Relaxed structures: HfZrO4

In HfZrO4, one Hf atom in 4 was replaced by Ti or Ta. All runs used one cell of 24 atoms, in which the atoms and the lattice relaxed.

HfZrO4 (I41md), relaxed in r2SCAN+D3(BJ)-ATM:
{"group": "I4_1md", "cell": {"a": 7.166, "c": 10.392}, "sites": [["Hf", "8b", 0, 0.2502, 0.0007], ["O", "4a", 0, 0, 0.0984], ["O", "4a", 0, 0, 0.3499], ["O", "4a", 0, 0, 0.6002], ["O", "4a", 0, 0, 0.8487], ["O", "16c", 0.2481, 0.2511, 0.1511], ["Zr", "8b", 0, 0.2498, 0.4997]]}

Ti substituting for Hf in HfZrO4 (I41md), 1 in 4, relaxed in HSE06:
24
Lattice="0 7.1813 0 -4.1196 0 5.8721 2.1004 3.5907 5.8426" pbc="T T T"
Ti 0.003 7.181 0.017
O 0.313 3.591 2.107
O 0.015 7.181 2.543
Hf 1.043 5.405 2.944
Hf 1.043 8.957 2.944
Zr -2.057 3.591 2.959
Hf -2.034 7.181 2.958
O -1.111 1.96 3.595
O -1.111 5.221 3.595
O 0.907 5.656 5.018
O -1.732 7.181 5.03
O 0.907 8.706 5.018
O -2.045 3.591 5.44
Zr 2.081 7.181 5.846
Zr -0.994 5.406 5.859
Zr -0.994 8.957 5.859
O -3.233 1.524 6.513
O 0.346 3.591 6.496
O -3.233 5.657 6.513
O 0.036 7.181 6.809
O -1.145 5.128 7.967
O -1.145 9.235 7.967
O -1.837 7.181 9.452
O -2.024 3.591 9.867

Ti substituting for Hf in HfZrO4 (I41md), 1 in 4, relaxed in PBEsol:
24
Lattice="0 7.1673 0 -4.1106 0 5.8611 2.0966 3.5836 5.8322" pbc="T T T"
Ti 0.004 7.167 0.015
O 0.309 3.584 2.108
O 0.016 7.167 2.531
Hf 1.042 5.394 2.937
Hf 1.042 8.941 2.937
Zr -2.052 3.584 2.954
Hf -2.031 7.167 2.951
O -1.105 1.949 3.589
O -1.105 5.218 3.589
O 0.912 5.635 5.01
O -1.742 7.167 5.023
O 0.912 8.7 5.01
O -2.04 3.584 5.423
Zr 2.079 7.167 5.836
Zr -0.993 5.393 5.851
Zr -0.993 8.941 5.851
O -3.22 1.531 6.506
O 0.336 3.584 6.491
O -3.22 5.636 6.506
O 0.036 7.167 6.79
O -1.141 5.12 7.957
O -1.141 9.215 7.957
O -1.839 7.167 9.435
O -2.018 3.584 9.836

Ti substituting for Hf in HfZrO4 (I41md), 1 in 4, relaxed in r2SCAN:
24
Lattice="0 7.1974 0 -4.1297 0 5.8852 2.1056 3.5987 5.8556" pbc="T T T"
Ti 0.003 7.197 0.013
O 0.32 3.599 2.116
O 0.016 7.197 2.555
Hf 1.045 5.418 2.948
Hf 1.045 8.977 2.948
Zr -2.062 3.599 2.968
Hf -2.038 7.197 2.963
O -1.114 1.96 3.598
O -1.114 5.237 3.598
O 0.911 5.665 5.025
O -1.74 7.197 5.04
O 0.911 8.73 5.025
O -2.049 3.599 5.45
Zr -0.997 5.417 5.874
Zr 2.087 7.197 5.86
Zr -0.997 8.978 5.874
O -3.241 1.53 6.533
O 0.345 3.599 6.518
O -3.241 5.667 6.533
O 0.038 7.197 6.824
O -1.152 5.134 7.987
O -1.152 9.261 7.987
O -1.844 7.197 9.469
O -2.026 3.599 9.884

Ti substituting for Hf in HfZrO4 (I41md), 1 in 4, relaxed in r2SCAN+D3(BJ)-ATM:
24
Lattice="0 7.1828 0 -4.1218 0 5.8749 2.1007 3.5914 5.8448" pbc="T T T"
Ti 0.002 7.183 0.012
O 0.316 3.591 2.111
O 0.014 7.183 2.547
Hf 1.043 5.406 2.942
Hf 1.043 8.959 2.942
Zr -2.059 3.591 2.963
Hf -2.035 7.183 2.958
O -1.109 1.956 3.594
O -1.109 5.226 3.594
O 0.912 5.65 5.019
O -1.743 7.183 5.031
O 0.912 8.716 5.019
O -2.047 3.591 5.438
Zr 2.083 7.183 5.85
Zr -0.996 5.406 5.864
Zr -0.996 8.96 5.864
O -3.232 1.527 6.524
O 0.341 3.591 6.506
O -3.232 5.655 6.524
O 0.035 7.183 6.809
O -1.148 5.126 7.974
O -1.148 9.239 7.974
O -1.844 7.183 9.452
O -2.026 3.591 9.863

Ta substituting for Hf in HfZrO4 (I41md), 1 in 4, spin-polarized, relaxed in HSE06:
24
Lattice="0 7.166 0 -4.1092 0 5.8686 2.1725 3.583 5.8936" pbc="T T T"
Zr -0.002 3.583 0.01
Ta -0.002 7.166 0.011
O 0.297 3.583 2.301
O 0.183 7.166 2.44
Zr -2.048 3.583 2.951
Hf 1.084 5.38 2.962
Hf -2.043 7.166 2.953
Hf 1.084 8.952 2.962
O -1.189 1.836 3.539
O -1.189 5.33 3.539
O 0.921 5.454 5.024
O 0.921 8.878 5.024
O -1.768 7.166 5.217
O -1.862 3.583 5.369
Zr -0.959 5.38 5.893
Zr -0.959 8.952 5.893
O -3.277 1.729 6.473
O -3.277 5.437 6.473
O 0.355 3.583 6.748
O 0.263 7.166 6.812
O -1.148 5.279 7.958
O -1.148 9.053 7.958
O -1.741 7.166 9.666
O -1.767 3.583 9.778

Ta substituting for Hf in HfZrO4 (I41md), 1 in 4, spin-polarized, relaxed in PBEsol:
24
Lattice="0 7.161 0 -4.0936 0 5.8594 2.1569 3.5805 5.8792" pbc="T T T"
O 0.293 3.58 2.287
O 0.173 7.161 2.419
Zr -2.035 3.58 2.945
Hf -2.041 7.161 2.943
Hf 1.074 5.378 2.959
Hf 1.074 8.944 2.959
O -1.173 1.831 3.538
O -1.173 5.33 3.538
O 0.927 5.446 5.019
O 0.927 8.876 5.019
O -1.79 7.161 5.198
O -1.869 3.58 5.359
Zr -4.09 3.58 5.866
Zr -0.959 5.38 5.881
Ta -4.081 7.161 5.877
Zr -0.959 8.942 5.881
O -3.265 1.716 6.472
O -3.265 5.445 6.472
O 0.355 3.58 6.717
O 0.236 7.161 6.789
O -1.143 5.253 7.949
O -1.143 9.069 7.949
O -1.752 7.161 9.629
O -1.781 3.58 9.769

Ta substituting for Hf in HfZrO4 (I41md), 1 in 4, spin-polarized, relaxed in r2SCAN:
24
Lattice="0 7.1823 0 -4.114 0 5.8811 2.1905 3.5911 5.9169" pbc="T T T"
Zr -0.001 3.591 0.006
Ta 0.003 7.182 0.009
O 0.314 3.591 2.328
O 0.203 7.182 2.46
Zr -2.048 3.591 2.958
Hf 1.091 5.394 2.974
Hf -2.044 7.182 2.958
Hf 1.091 8.97 2.974
O -1.198 1.831 3.538
O -1.198 5.351 3.538
O 0.922 5.461 5.029
O 0.922 8.903 5.029
O -1.76 7.182 5.238
O -1.847 3.591 5.387
Zr -0.951 5.395 5.911
Zr -0.951 8.97 5.911
O -3.298 1.733 6.485
O -3.298 5.449 6.485
O 0.386 3.591 6.784
O 0.287 7.182 6.837
O -1.153 5.288 7.976
O -1.153 9.076 7.976
O -1.724 7.182 9.703
O -1.738 3.591 9.817

Ta substituting for Hf in HfZrO4 (I41md), 1 in 4, spin-polarized, relaxed in r2SCAN+D3(BJ)-ATM:
24
Lattice="0 7.1708 0 -4.1091 0 5.8719 2.1782 3.5854 5.9009" pbc="T T T"
Zr 0 3.585 0.007
Ta -0.002 7.171 0.008
O 0.306 3.585 2.312
O 0.189 7.171 2.454
Zr -2.046 3.585 2.953
Hf 1.085 5.386 2.964
Hf -2.042 7.171 2.955
Hf 1.085 8.956 2.964
O -1.19 1.832 3.536
O -1.19 5.339 3.536
O 0.922 5.457 5.022
O 0.922 8.885 5.022
O -1.764 7.171 5.218
O -1.858 3.585 5.375
Zr -0.955 5.386 5.899
Zr -0.955 8.956 5.899
O -3.287 1.727 6.48
O -3.287 5.444 6.48
O 0.37 3.585 6.761
O 0.269 7.171 6.818
O -1.15 5.275 7.965
O -1.15 9.066 7.965
O -1.736 7.171 9.674
O -1.753 3.585 9.792
